Relaxed structures: NaNO3

Biaxial strain was applied to NaNO3 in the (0001) plane. Positive strain is tensile. The atoms and the rest of the lattice relaxed, so that the only stress is the imposed one.

NaNO3 (R-3c), relaxed in PBE+D3(BJ) (SIESTA):
{"group": "R-3c", "cell": {"a": 5.132, "c": 16.454}, "sites": [["N", "6a", 0, 0, 0.25], ["Na", "6b", 0, 0, 0], ["O", "18e", 0, 0.2497, 0.75]]}

NaNO3 (R-3c), -0.75% biaxial strain in the (0001) plane, relaxed in PBEsol (VASP):
{"group": "R-3c", "cell": {"a": 5.075, "c": 16.591}, "sites": [["N", "6a", 0, 0, 0.25], ["Na", "6b", 0, 0, 0], ["O", "18e", 0, 0.2484, 0.25]]}

NaNO3 (R-3c), -0.75% biaxial strain in the (0001) plane, relaxed in PBE+D3(BJ) (SIESTA):
{"group": "R-3c", "cell": {"a": 5.094, "c": 16.607}, "sites": [["N", "6a", 0, 0, 0.25], ["Na", "6b", 0, 0, 0], ["O", "18e", 0, 0.2515, 0.25]]}

NaNO3 (R-3c), +0.75% biaxial strain in the (0001) plane, relaxed in PBEsol (VASP):
{"group": "R-3c", "cell": {"a": 5.151, "c": 16.307}, "sites": [["N", "6a", 0, 0, 0.25], ["Na", "6b", 0, 0, 0], ["O", "18e", 0, 0.2449, 0.75]]}

NaNO3 (R-3c), +0.75% biaxial strain in the (0001) plane, relaxed in PBE+D3(BJ) (SIESTA):
{"group": "R-3c", "cell": {"a": 5.171, "c": 16.317}, "sites": [["N", "6a", 0, 0, 0.25], ["Na", "6b", 0, 0, 0], ["O", "18e", 0, 0.2479, 0.75]]}

NaNO3 (R-3c), +1.5% biaxial strain in the (0001) plane, relaxed in PBEsol (VASP):
{"group": "R-3c", "cell": {"a": 5.19, "c": 16.166}, "sites": [["N", "6a", 0, 0, 0.25], ["Na", "6b", 0, 0, 0], ["O", "18e", 0, 0.2431, 0.75]]}

NaNO3 (R-3c), +1.5% biaxial strain in the (0001) plane, relaxed in PBE+D3(BJ) (SIESTA):
{"group": "R-3c", "cell": {"a": 5.209, "c": 16.182}, "sites": [["N", "6a", 0, 0, 0.25], ["Na", "6b", 0, 0, 0], ["O", "18e", 0, 0.2461, 0.25]]}

NaNO3 (R-3c), +1.5% biaxial strain in the (0001) plane, other dimensions held, relaxed in PBEsol (VASP):
{"group": "R-3c", "cell": {"a": 5.19, "c": 16.441}, "sites": [["N", "6a", 0, 0, 0.25], ["Na", "6b", 0, 0, 0], ["O", "18e", 0, 0.2432, 0.75]]}

NaNO3 (R-3c), +1.5% biaxial strain in the (0001) plane, other dimensions held, relaxed in PBE+D3(BJ) (SIESTA):
{"group": "R-3c", "cell": {"a": 5.209, "c": 16.455}, "sites": [["N", "6a", 0, 0, 0.25], ["Na", "6b", 0, 0, 0], ["O", "18e", 0, 0.2462, 0.25]]}
